Relaxed structures: CrGaF5

In CrGaF5, every Ga atom was replaced by Al, Sc or In. Each began in the structure of CrGaF5, and the atoms and the lattice relaxed within its symmetry.

CrAlF5 (Immm), spin-polarized, unstable to distortion according to a learned potential, relaxed in PBEsol (GPAW):
{"group": "Immm", "cell": {"a": 3.628, "b": 6.199, "c": 7.476}, "sites": [["Al", "2c", 0, 0, 0.5], ["Cr", "2a", 0, 0, 0], ["F", "2d", 0, 0.5, 0], ["F", "4h", 0, 0.2948, 0.5], ["F", "4i", 0, 0, 0.2587]]}

CrAlF5 (Immm), held on the lattice of CrGaF5, spin-polarized, relaxed in PBEsol (GPAW):
{"group": "Immm", "cell": {"a": 3.789, "b": 6.284, "c": 7.687}, "sites": [["Al", "2c", 0, 0, 0.5], ["Cr", "2a", 0, 0, 0], ["F", "2d", 0, 0.5, 0], ["F", "4h", 0, 0.2915, 0.5], ["F", "4i", 0, 0, 0.2586]]}
